Relaxed structures: Pb3Sn2S3Se2

Films of Pb3Sn2S3Se2 with (110) faces were cut to different thicknesses. Each has the bulk's composition, and bare surfaces. The in-plane lattice was held at the bulk's, and all atoms relaxed.

Pb3Sn2S3Se2 (I4mm), relaxed in PBEsol:
{"group": "I4mm", "cell": {"a": 4.187, "c": 29.64}, "sites": [["Pb", "2a", 0, 0, 0.197], ["Pb", "2a", 0, 0, 0.4013], ["Pb", "2a", 0, 0, 0.8023], ["S", "2a", 0, 0, 0.0973], ["S", "2a", 0, 0, 0.6968], ["S", "2a", 0, 0, 0.9011], ["Se", "2a", 0, 0, 0.2979], ["Se", "2a", 0, 0, 0.5015], ["Sn", "2a", 0, 0, 0.0021], ["Sn", "2a", 0, 0, 0.6027]]}

Pb3Sn2S3Se2 (I4mm), relaxed in r2SCAN:
{"group": "I4mm", "cell": {"a": 4.242, "c": 30.384}, "sites": [["Pb", "2a", 0, 0, 0.199], ["Pb", "2a", 0, 0, 0.4033], ["Pb", "2a", 0, 0, 0.8053], ["S", "2a", 0, 0, 0.0965], ["S", "2a", 0, 0, 0.6923], ["S", "2a", 0, 0, 0.8972], ["Se", "2a", 0, 0, 0.2959], ["Se", "2a", 0, 0, 0.5001], ["Sn", "2a", 0, 0, 0.0069], ["Sn", "2a", 0, 0, 0.6036]]}

Pb3Sn2S3Se2 (I4mm), relaxed in r2SCAN+rVV10:
{"group": "I4mm", "cell": {"a": 4.219, "c": 30.038}, "sites": [["Pb", "2a", 0, 0, 0.1985], ["Pb", "2a", 0, 0, 0.4025], ["Pb", "2a", 0, 0, 0.8043], ["S", "2a", 0, 0, 0.0967], ["S", "2a", 0, 0, 0.6938], ["S", "2a", 0, 0, 0.8982], ["Se", "2a", 0, 0, 0.2967], ["Se", "2a", 0, 0, 0.5006], ["Sn", "2a", 0, 0, 0.0054], ["Sn", "2a", 0, 0, 0.6032]]}

The (110) surface of Pb3Sn2S3Se2 (I4mm), 5.9 Å film, relaxed in HSE06:
20
Lattice="15.475 0.034 0 -1.1747 5.8803 0 0 0 15.9607" pbc="T T F"
Pb 8.943 1.787 6.535
Pb 5.218 4.1 6.511
Pb 2.904 0.58 6.583
Sn 14.665 2.93 6.551
Sn 11.178 5.291 6.575
Se 6.08 1.215 6.672
S 2.506 3.558 6.737
Se 0.027 0.005 6.763
S 12.016 2.401 6.848
S 8.552 4.766 6.786
S 11.429 5.341 9.112
S 3.094 0.618 9.224
S 9.139 1.826 9.175
Se -0.561 2.946 9.197
Se 5.492 4.155 9.289
Sn 11.765 2.35 9.386
Pb 2.317 3.52 9.378
Pb 8.355 4.727 9.425
Sn 14.078 5.87 9.41
Pb 5.805 1.16 9.45

The (110) surface of Pb3Sn2S3Se2 (I4mm), 5.9 Å film, relaxed in PBEsol:
20
Lattice="15.112 -0.0003 0 -1.16 5.8067 0 0 0 15.9607" pbc="T T F"
Pb 8.796 1.757 6.549
Pb 2.877 0.575 6.574
Se 5.857 1.17 6.594
Sn 14.506 2.898 6.598
Pb 5.2 4.058 6.581
Sn 10.959 5.208 6.617
S 2.311 3.481 6.726
Se 13.904 5.797 6.689
S 11.686 2.335 6.799
S 8.195 4.656 6.756
S 2.891 0.578 9.235
S 8.775 1.753 9.205
S 11.106 5.238 9.162
Sn 11.539 2.305 9.344
Se 14.484 2.893 9.272
Pb 5.78 1.155 9.379
Pb 2.297 3.478 9.386
Se 5.277 4.073 9.367
Pb 8.216 4.661 9.411
Sn 13.926 5.801 9.362

The (110) surface of Pb3Sn2S3Se2 (I4mm), 5.9 Å film, relaxed in r2SCAN:
20
Lattice="15.4821 0.0334 0 -1.1755 5.8842 0 0 0 15.9607" pbc="T T F"
Pb 8.944 1.787 6.517
Sn 14.664 2.929 6.528
Pb 5.223 4.103 6.489
Pb 2.902 0.58 6.569
Sn 11.177 5.292 6.557
Se 6.088 1.216 6.689
S 2.512 3.561 6.742
Se 0.03 0.006 6.782
S 8.557 4.769 6.794
S 12.023 2.402 6.859
S 11.435 5.344 9.102
S 3.1 0.619 9.219
S 9.145 1.827 9.167
Se -0.558 2.948 9.179
Se 5.5 4.158 9.272
Sn 11.765 2.35 9.404
Pb 2.314 3.522 9.392
Pb 8.356 4.729 9.443
Sn 14.076 5.872 9.432
Pb 5.81 1.161 9.472

The (110) surface of Pb3Sn2S3Se2 (I4mm), 8.9 Å film, relaxed in HSE06:
30
Lattice="15.475 0.034 0 -1.1747 5.8803 0 0 0 18.9215" pbc="T T F"
Se 6.139 1.226 6.464
Pb 5.138 4.084 6.482
Se 0.069 0.014 6.563
Pb 2.828 0.565 6.614
Pb 8.897 1.777 6.618
Sn 14.586 2.914 6.568
S 2.546 3.566 6.585
S 8.661 4.788 6.605
S 12.073 2.412 6.674
Sn 11.165 5.288 6.679
S 2.993 0.598 9.461
Pb 5.9 1.179 9.461
S 9.004 1.799 9.461
Sn 11.878 2.373 9.461
Se 14.836 2.964 9.461
Pb 2.349 3.527 9.461
Se 5.415 4.139 9.461
Pb 8.362 4.728 9.461
S 11.39 5.333 9.461
Sn 14.236 5.902 9.461
S 12.073 2.412 12.248
Sn 11.165 5.288 12.242
Pb 2.828 0.565 12.307
Pb 8.897 1.777 12.303
S 2.546 3.566 12.336
S 8.661 4.788 12.317
Se 0.069 0.014 12.359
Sn 14.586 2.914 12.353
Pb 5.138 4.084 12.439
Se 6.139 1.226 12.458

The (110) surface of Pb3Sn2S3Se2 (I4mm), 8.9 Å film, relaxed in PBEsol:
30
Lattice="15.112 -0.0003 0 -1.16 5.8067 0 0 0 18.9215" pbc="T T F"
Se 5.938 1.186 6.483
Pb 5.051 4.028 6.512
Se 0.016 0.003 6.582
Pb 2.812 0.562 6.632
Pb 8.733 1.745 6.633
Sn 14.317 2.86 6.591
S 2.407 3.5 6.6
S 8.366 4.691 6.615
S 11.755 2.348 6.691
Sn 10.923 5.201 6.699
S 2.902 0.58 9.461
Pb 5.789 1.157 9.461
S 8.777 1.753 9.461
Sn 11.589 2.315 9.461
Se 14.488 2.894 9.461
Pb 2.296 3.478 9.461
Se 5.278 4.074 9.461
Pb 8.178 4.653 9.461
S 11.114 5.239 9.461
Sn 13.929 5.802 9.461
S 11.755 2.348 12.23
Sn 10.923 5.201 12.222
Se 0.016 0.003 12.339
Pb 2.812 0.562 12.289
Pb 8.733 1.745 12.288
Sn 14.317 2.86 12.331
S 2.407 3.5 12.322
S 8.366 4.691 12.307
Se 5.938 1.186 12.438
Pb 5.051 4.028 12.409

The (110) surface of Pb3Sn2S3Se2 (I4mm), 8.9 Å film, relaxed in r2SCAN:
30
Lattice="15.4821 0.0334 0 -1.1755 5.8842 0 0 0 18.9215" pbc="T T F"
Se 6.142 1.227 6.463
Pb 5.152 4.089 6.477
Se 0.069 0.014 6.569
Pb 2.835 0.566 6.607
Pb 8.905 1.779 6.613
Sn 14.595 2.916 6.562
S 2.55 3.569 6.583
S 8.657 4.789 6.603
S 12.077 2.413 6.679
Sn 11.167 5.29 6.675
S 2.994 0.598 9.461
Pb 5.895 1.178 9.461
S 9.012 1.8 9.461
Sn 11.877 2.373 9.461
Se 14.842 2.965 9.461
Pb 2.341 3.527 9.461
Se 5.417 4.142 9.461
Pb 8.358 4.729 9.461
S 11.395 5.336 9.461
Sn 14.24 5.904 9.461
S 12.077 2.413 12.243
Sn 11.167 5.29 12.247
Pb 2.835 0.566 12.315
Pb 8.905 1.779 12.308
S 2.55 3.569 12.339
S 8.657 4.789 12.319
Se 0.069 0.014 12.353
Sn 14.595 2.916 12.359
Pb 5.152 4.089 12.445
Se 6.142 1.227 12.458

The (110) surface of Pb3Sn2S3Se2 (I4mm), 11.8 Å film, relaxed in HSE06:
40
Lattice="15.475 0.034 0 -1.1747 5.8803 0 0 0 21.8822" pbc="T T F"
Sn 14.657 2.928 6.33
Se 6.07 1.213 6.401
Pb 8.911 1.78 6.364
Pb 5.205 4.097 6.372
Sn 11.149 5.285 6.352
Se 0.031 0.006 6.509
Pb 2.912 0.582 6.452
S 12.009 2.399 6.614
S 2.518 3.561 6.558
S 8.543 4.764 6.573
S 11.426 5.34 8.9
S 9.131 1.824 9.034
Se -0.573 2.943 8.992
S 3.101 0.62 9.127
Sn 11.795 2.356 9.163
Pb 2.305 3.518 9.242
Se 5.497 4.156 9.198
Sn 14.08 5.87 9.17
Pb 5.846 1.168 9.257
Pb 8.391 4.734 9.253
Pb 2.893 0.578 12.64
Pb 8.978 1.794 12.629
Pb 5.259 4.108 12.625
Se 6.084 1.215 12.684
Sn 14.667 2.93 12.712
Sn 11.207 5.296 12.72
S 2.514 3.56 12.755
S 8.544 4.764 12.848
Se 0.014 0.003 12.89
S 12.013 2.4 12.982
S 3.106 0.62 15.324
S 9.131 1.824 15.309
S 11.422 5.339 15.268
Se -0.557 2.946 15.373
Pb 2.325 3.522 15.43
Pb 5.792 1.157 15.511
Sn 11.736 2.345 15.53
Se 5.482 4.153 15.481
Pb 8.323 4.72 15.518
Sn 14.069 5.868 15.552

The (110) surface of Pb3Sn2S3Se2 (I4mm), 11.8 Å film, relaxed in PBEsol:
40
Lattice="15.112 -0.0003 0 -1.16 5.8067 0 0 0 21.8822" pbc="T T F"
Se 5.867 1.172 6.416
Pb 8.76 1.75 6.525
Pb 5.15 4.048 6.522
Pb 2.871 0.574 6.562
Sn 14.478 2.892 6.552
S 2.333 3.485 6.648
Sn 10.929 5.202 6.573
Se 13.917 5.799 6.563
S 11.7 2.337 6.73
S 8.212 4.66 6.671
S 8.77 1.752 9.229
S 11.125 5.242 9.152
S 2.906 0.581 9.273
Pb 5.793 1.157 9.309
Sn 11.563 2.31 9.306
Se 14.489 2.894 9.269
Sn 13.903 5.797 9.285
Pb 2.296 3.478 9.385
Se 5.293 4.077 9.372
Pb 8.23 4.663 9.391
Pb 2.876 0.574 12.497
Se 5.873 1.173 12.511
Pb 8.81 1.76 12.491
Sn 14.483 2.893 12.597
S 2.326 3.484 12.609
Pb 5.213 4.061 12.574
Sn 10.983 5.213 12.576
Se 13.909 5.798 12.613
S 11.705 2.338 12.731
S 8.19 4.655 12.653
S 2.913 0.582 15.234
S 8.792 1.756 15.211
S 11.12 5.241 15.152
Sn 11.509 2.299 15.309
Se 14.497 2.896 15.319
Pb 2.291 3.477 15.32
Sn 13.898 5.796 15.33
Pb 5.73 1.145 15.36
Pb 8.18 4.653 15.357
Se 5.287 4.075 15.466

The (110) surface of Pb3Sn2S3Se2 (I4mm), 11.8 Å film, relaxed in r2SCAN:
40
Lattice="15.4821 0.0334 0 -1.1755 5.8842 0 0 0 21.8822" pbc="T T F"
Sn 14.658 2.928 6.319
Sn 11.145 5.286 6.348
Se 6.077 1.214 6.415
Pb 8.913 1.781 6.367
Pb 5.207 4.1 6.37
Se 0.034 0.007 6.541
Pb 2.912 0.582 6.459
S 12.016 2.401 6.647
S 2.52 3.563 6.578
S 8.543 4.766 6.603
S 11.432 5.343 8.902
Se -0.572 2.945 8.984
S 3.104 0.62 9.146
S 9.133 1.825 9.05
Sn 11.802 2.358 9.203
Se 5.503 4.159 9.209
Sn 14.082 5.873 9.205
Pb 5.857 1.17 9.285
Pb 2.303 3.52 9.278
Pb 8.397 4.737 9.299
Pb 2.89 0.577 12.605
Pb 8.984 1.795 12.583
Pb 5.269 4.112 12.598
Se 6.091 1.217 12.673
Sn 14.67 2.931 12.677
S 2.516 3.562 12.736
Sn 11.214 5.3 12.679
S 8.546 4.767 12.832
Se 0.016 0.003 12.899
S 12.02 2.401 12.98
S 11.428 5.343 15.235
S 3.108 0.621 15.304
S 9.131 1.824 15.28
Se -0.554 2.949 15.341
Pb 2.325 3.524 15.424
Pb 5.795 1.158 15.512
Sn 11.733 2.344 15.534
Se 5.489 4.156 15.467
Pb 8.325 4.723 15.516
Sn 14.07 5.87 15.564

The (110) surface of Pb3Sn2S3Se2 (I4mm), 11.8 Å film, relaxed in r2SCAN+rVV10:
40
Lattice="15.3129 0.0172 0 -1.1687 5.8504 0 0 0 21.8822" pbc="T T F"
Se 5.989 1.196 6.442
Pb 8.828 1.764 6.417
Sn 14.529 2.903 6.37
Pb 5.16 4.073 6.417
Sn 11.029 5.245 6.405
Pb 2.892 0.578 6.504
Se 0.015 0.003 6.597
S 2.461 3.534 6.624
S 11.874 2.372 6.71
S 8.413 4.723 6.658
Se -0.583 2.925 9.042
S 11.297 5.299 8.964
S 8.994 1.797 9.106
S 3.042 0.608 9.201
Pb 5.82 1.163 9.322
Sn 11.689 2.335 9.268
Pb 2.294 3.5 9.339
Se 5.418 4.124 9.264
Sn 13.964 5.832 9.267
Pb 8.318 4.704 9.361
Pb 2.878 0.575 12.543
Pb 8.902 1.778 12.521
Se 6.002 1.199 12.618
Sn 14.549 2.906 12.615
Pb 5.235 4.088 12.56
Sn 11.105 5.26 12.614
S 2.458 3.533 12.682
Se 0.001 0 12.84
S 8.409 4.722 12.776
S 11.881 2.374 12.919
S 8.998 1.797 15.224
S 11.29 5.297 15.172
S 3.045 0.608 15.258
Se -0.569 2.928 15.285
Pb 2.308 3.503 15.378
Se 5.405 4.122 15.44
Pb 5.744 1.147 15.465
Sn 11.614 2.32 15.477
Pb 8.243 4.689 15.465
Sn 13.945 5.828 15.512
